Relaxed structures: Cu3Si

The outermost plane of Cu on both faces of a (0001) film of Cu3Si was replaced by Pd, Ag or Au. The film has 16 atoms in its cell. They relaxed, at the in-plane lattice that an earlier step gave it.

A (0001) film of Cu3Si, about 8 Å thick, relaxed in PBEsol:
16
Lattice="5.1271 0 0 -2.5636 4.4402 0 0 0 19.1031" pbc="T T F"
Cu 0 1.479 6.475
Si 2.564 1.48 6.469
Cu -1.283 3.701 6.475
Cu 1.283 3.701 6.475
Cu 1.298 0.749 8.547
Cu 3.83 0.749 8.547
Cu 2.564 2.942 8.547
Si 0 2.96 8.455
Cu 0 1.498 10.556
Si 2.564 1.48 10.648
Cu -1.266 3.691 10.556
Cu 1.266 3.691 10.556
Cu 1.281 0.739 12.628
Cu 3.846 0.739 12.628
Si 0 2.96 12.634
Cu 2.564 2.961 12.628

A (0001) film of Cu3Si, about 8 Å thick, with Pd for the outermost Cu, relaxed in PBEsol:
16
Lattice="5.1271 0 0 -2.5636 4.4402 0 0 0 19.1768" pbc="T T F"
Pd 0 1.483 6.438
Pd -1.279 3.699 6.438
Pd 1.279 3.699 6.438
Si 2.564 1.48 6.465
Si 0 2.96 8.5
Cu 1.306 0.754 8.604
Cu 3.821 0.754 8.604
Cu 2.564 2.932 8.604
Cu 0 1.508 10.573
Cu -1.257 3.686 10.573
Cu 1.257 3.686 10.573
Si 2.564 1.48 10.676
Pd 1.284 0.741 12.738
Pd 3.843 0.741 12.738
Si 0 2.96 12.712
Pd 2.564 2.957 12.738

A (0001) film of Cu3Si, about 8 Å thick, with Ag for the outermost Cu, relaxed in PBEsol:
16
Lattice="5.1271 0 0 -2.5636 4.4402 0 0 0 19.1768" pbc="T T F"
Ag 0 1.479 6.144
Ag -1.283 3.701 6.144
Ag 1.283 3.701 6.144
Si 2.564 1.48 6.444
Cu 1.289 0.744 8.538
Cu 3.838 0.744 8.538
Cu 2.564 2.952 8.538
Si 0 2.96 8.608
Cu 0 1.488 10.639
Si 2.564 1.48 10.569
Cu -1.275 3.696 10.639
Cu 1.275 3.696 10.639
Si 0 2.96 12.733
Ag 1.281 0.739 13.033
Ag 3.846 0.739 13.033
Ag 2.564 2.961 13.033

A (0001) film of Cu3Si, about 8 Å thick, with Au for the outermost Cu, relaxed in PBEsol:
16
Lattice="5.1271 0 0 -2.5636 4.4402 0 0 0 19.1768" pbc="T T F"
Au 0 1.48 5.991
Au -1.282 3.7 5.991
Au 1.282 3.7 5.991
Si 2.564 1.48 6.419
Cu 1.29 0.745 8.53
Cu 3.837 0.745 8.53
Cu 2.564 2.951 8.53
Si 0 2.96 8.581
Cu 0 1.49 10.646
Si 2.564 1.48 10.595
Cu -1.274 3.695 10.646
Cu 1.274 3.695 10.646
Si 0 2.96 12.758
Au 1.282 0.74 13.186
Au 3.846 0.74 13.186
Au 2.564 2.96 13.186
